Relaxed structures: Co3Si

In Co3Si, one Co atom in 18 was replaced by V, Cr or Re. All runs used one cell of 24 atoms, in which the atoms and the lattice relaxed.

V substituting for Co in Co3Si (P63/mmc), 1 in 18, relaxed in r2SCAN (doubtful: a missing or small moment may come from starting with too little spin, or none):
24
Lattice="2.4743 -4.2361 -3.9306 -4.9374 0 -3.9236 2.4743 4.2361 -3.9306" pbc="T T T"
Co -1.237 -0.76 -8.827
Co 1.25 -0.745 -8.845
Co 0.011 1.375 -8.816
Co -1.226 -3.438 -6.87
Si 2.573 -1.412 -6.903
V 0.007 -1.304 -6.874
Co -1.257 0.715 -6.887
Co 1.271 0.715 -6.862
Co 3.731 0.722 -6.862
Si 0.007 2.83 -6.874
Co -2.47 2.861 -6.879
Si -2.559 -1.412 -6.845
Si -2.47 1.349 -4.987
Co 2.475 -2.848 -4.913
Co 1.25 -0.76 -4.922
Co -3.697 -0.708 -4.886
Co -1.237 -0.745 -4.904
Co 0.002 1.375 -4.933
Si 2.475 1.405 -4.913
Co 1.236 3.528 -4.932
Si 0.009 -2.888 -4.831
Co 1.219 0.722 -2.963
Co 0.009 -1.375 -2.939
Co -1.235 0.798 -2.948

V substituting for Co in Co3Si (P63/mmc), 1 in 18, relaxed in PBEsol:
24
Lattice="2.4705 -4.2353 -3.9237 -4.9295 0 -3.9166 2.4705 4.2353 -3.9237" pbc="T T T"
Co -1.233 -0.759 -8.809
Co 1.246 -0.743 -8.826
Co 0.013 1.375 -8.799
Co -1.225 -3.439 -6.857
Si 2.566 -1.412 -6.89
V 0.007 -1.318 -6.862
Co -1.254 0.713 -6.876
Si 0.007 2.828 -6.862
Co -2.465 2.861 -6.867
Si -2.553 -1.412 -6.835
Co 1.268 0.713 -6.849
Co 3.725 0.719 -6.847
Si -2.466 1.353 -4.979
Co 2.471 -2.847 -4.904
Co 1.247 -0.759 -4.916
Co -3.689 -0.705 -4.879
Co -1.233 -0.743 -4.898
Co 0.001 1.375 -4.926
Si 2.471 1.41 -4.904
Co 1.232 3.531 -4.922
Si 0.009 -2.882 -4.822
Co 1.218 0.719 -2.961
Co 0.008 -1.374 -2.934
Co -1.232 0.796 -2.944

V substituting for Co in Co3Si (P63/mmc), 1 in 18, relaxed in r2SCAN+rVV10 (doubtful: a missing or small moment may come from starting with too little spin, or none):
24
Lattice="2.4685 -4.2255 -3.9221 -4.9256 0 -3.915 2.4685 4.2255 -3.9221" pbc="T T T"
Co -1.234 -0.757 -8.808
Co 1.247 -0.743 -8.826
Co 0.011 1.372 -8.797
Co -1.224 -3.431 -6.855
Si 2.566 -1.408 -6.888
V 0.007 -1.303 -6.859
Co -1.254 0.713 -6.872
Si 0.007 2.824 -6.859
Co -2.463 2.854 -6.864
Si -2.553 -1.408 -6.831
Co 1.267 0.713 -6.847
Co 3.723 0.72 -6.847
Si -2.464 1.345 -4.976
Co 2.469 -2.841 -4.902
Co 1.247 -0.757 -4.911
Co -3.689 -0.706 -4.876
Co -1.234 -0.743 -4.893
Co 0.002 1.372 -4.922
Si 2.469 1.401 -4.902
Co 1.234 3.519 -4.921
Si 0.009 -2.88 -4.821
Co 1.216 0.72 -2.957
Co 0.008 -1.371 -2.933
Co -1.231 0.794 -2.942

Cr substituting for Co in Co3Si (P63/mmc), 1 in 18, spin-polarized, relaxed in r2SCAN (doubtful: the cells may be in different spin or electronic states, so their differences needn't come from the stated change):
24
Lattice="2.4758 -4.2431 -4.0637 -4.9585 0 -4.068 2.4758 4.2431 -4.0637" pbc="T T T"
Co -1.262 -0.713 -9.18
Co 1.282 -0.743 -9.176
Co 0.012 1.389 -9.139
Co -1.215 -3.537 -7.135
Si -2.521 -1.391 -7.103
Cr -0.004 -1.36 -7.114
Si 2.513 -1.391 -7.124
Co -1.292 0.732 -7.114
Co 1.283 0.732 -7.114
Co 3.714 0.748 -7.125
Co -2.485 2.83 -7.121
Si -0.004 2.793 -7.114
Si 0 -2.842 -5.086
Co 2.475 -2.8 -5.08
Co -3.716 -0.732 -5.085
Co -1.29 -0.743 -5.052
Si -2.483 1.401 -5.078
Co -0.02 1.389 -5.089
Si 2.475 1.4 -5.08
Co 1.232 3.511 -5.08
Co 1.254 -0.713 -5.048
Co 0.001 -1.413 -3.043
Co -1.269 0.706 -3.029
Co 1.236 0.748 -3.035

Cr substituting for Co in Co3Si (P63/mmc), 1 in 18, spin-polarized, relaxed in PBEsol:
24
Lattice="2.4555 -4.243 -3.9156 -4.9056 0 -3.9122 2.4555 4.243 -3.9156" pbc="T T T"
Co -1.225 -0.745 -8.783
Co 1.222 -0.733 -8.792
Co 0.011 1.397 -8.792
Cr 0.003 -1.38 -6.85
Si 2.517 -1.414 -6.866
Co -1.235 0.718 -6.864
Si 0.003 2.836 -6.85
Co -2.456 2.856 -6.851
Co -1.218 -3.471 -6.846
Si -2.511 -1.414 -6.835
Co 1.241 0.718 -6.837
Co 3.7 0.713 -6.833
Si -2.456 1.365 -4.965
Co 2.456 -2.842 -4.894
Co -3.672 -0.701 -4.879
Co -1.216 -0.733 -4.909
Co 1.231 -0.745 -4.918
Co -0.005 1.397 -4.909
Si 2.456 1.414 -4.894
Co 1.223 3.542 -4.906
Si 0.006 -2.878 -4.82
Co 1.212 0.713 -2.955
Co 0.007 -1.387 -2.935
Co -1.231 0.772 -2.939

Cr substituting for Co in Co3Si (P63/mmc), 1 in 18, spin-polarized, relaxed in r2SCAN+rVV10 (doubtful: the cells may be in different spin or electronic states, so their differences needn't come from the stated change):
24
Lattice="2.4672 -4.239 -4.0502 -4.9434 0 -4.0557 2.4672 4.239 -4.0502" pbc="T T T"
Co -1.259 -0.715 -9.147
Co 1.277 -0.742 -9.143
Co 0.013 1.385 -9.111
Co -1.199 -3.54 -7.115
Si -2.519 -1.379 -7.082
Cr -0.005 -1.353 -7.091
Si 2.508 -1.379 -7.1
Co -1.294 0.733 -7.094
Co 1.283 0.733 -7.088
Co 3.711 0.755 -7.1
Co -2.474 2.83 -7.098
Si -0.005 2.767 -7.091
Si -0.002 -2.838 -5.063
Co 2.466 -2.801 -5.063
Co -3.705 -0.733 -5.068
Si -2.476 1.401 -5.069
Co -0.023 1.385 -5.071
Si 2.466 1.395 -5.063
Co 1.228 3.506 -5.064
Co -1.288 -0.742 -5.039
Co 1.248 -0.715 -5.035
Co -0.004 -1.409 -3.034
Co -1.279 0.699 -3.017
Co 1.222 0.755 -3.027

Re substituting for Co in Co3Si (P63/mmc), 1 in 18, relaxed in r2SCAN (doubtful: a missing or small moment may come from starting with too little spin, or none):
24
Lattice="2.4618 -4.284 -3.9425 -4.9205 0 -3.9405 2.4618 4.284 -3.9425" pbc="T T T"
Co -1.246 -0.718 -8.866
Co 1.241 -0.714 -8.874
Co 0.02 1.428 -8.87
Co -1.23 -3.559 -6.91
Si -2.545 -1.429 -6.882
Re 0.002 -1.418 -6.898
Si 2.549 -1.429 -6.915
Co 3.721 0.721 -6.885
Co -1.234 0.767 -6.923
Co 1.238 0.767 -6.873
Co -2.472 2.876 -6.893
Si 0.002 2.859 -6.898
Si -2.47 1.341 -5.035
Co 2.462 -2.858 -4.928
Co -3.697 -0.719 -4.916
Co -1.238 -0.714 -4.923
Co 1.25 -0.718 -4.93
Co -0.016 1.428 -4.927
Si 2.462 1.429 -4.928
Co 1.239 3.565 -4.938
Si 0.012 -2.943 -4.819
Co 0.014 -1.408 -2.961
Co 1.204 0.721 -2.971
Co -1.228 0.725 -2.944

Re substituting for Co in Co3Si (P63/mmc), 1 in 18, relaxed in PBEsol:
24
Lattice="2.4633 -4.2776 -3.9375 -4.9201 0 -3.9335 2.4633 4.2776 -3.9375" pbc="T T T"
Co -1.243 -0.725 -8.852
Co 1.242 -0.719 -8.861
Co 0.019 1.423 -8.854
Co -1.231 -3.541 -6.894
Si -2.548 -1.43 -6.869
Re 0.004 -1.407 -6.888
Si 2.555 -1.43 -6.908
Co 3.72 0.716 -6.872
Co -1.237 0.759 -6.913
Co 1.244 0.759 -6.864
Co -2.468 2.875 -6.885
Si 0.004 2.851 -6.888
Si -2.468 1.344 -5.028
Co 2.464 -2.857 -4.922
Co -3.694 -0.712 -4.906
Co -1.235 -0.719 -4.916
Co 1.25 -0.725 -4.924
Co -0.012 1.423 -4.922
Si 2.464 1.43 -4.922
Co 1.238 3.566 -4.933
Si 0.012 -2.933 -4.811
Co 0.012 -1.402 -2.954
Co 1.208 0.716 -2.971
Co -1.225 0.736 -2.945

Re substituting for Co in Co3Si (P63/mmc), 1 in 18, relaxed in r2SCAN+rVV10 (doubtful: a missing or small moment may come from starting with too little spin, or none):
24
Lattice="2.4557 -4.274 -3.934 -4.908 0 -3.9319 2.4557 4.274 -3.934" pbc="T T T"
Co 1.238 -0.712 -8.855
Co 0.02 1.424 -8.85
Co -1.243 -0.715 -8.848
Co -1.227 -3.552 -6.895
Si -2.539 -1.425 -6.867
Re 0.002 -1.415 -6.883
Si 2.543 -1.425 -6.9
Co 3.712 0.718 -6.87
Co -1.232 0.763 -6.908
Co 1.235 0.763 -6.858
Co -2.465 2.87 -6.878
Si 0.002 2.851 -6.883
Si -2.464 1.339 -5.024
Co 2.456 -2.851 -4.917
Co -3.688 -0.716 -4.905
Co -1.234 -0.712 -4.911
Co 1.246 -0.715 -4.919
Co -0.016 1.424 -4.916
Si 2.456 1.427 -4.917
Co 1.236 3.558 -4.927
Si 0.012 -2.935 -4.808
Co 0.013 -1.404 -2.955
Co 1.2 0.718 -2.965
Co -1.224 0.722 -2.938
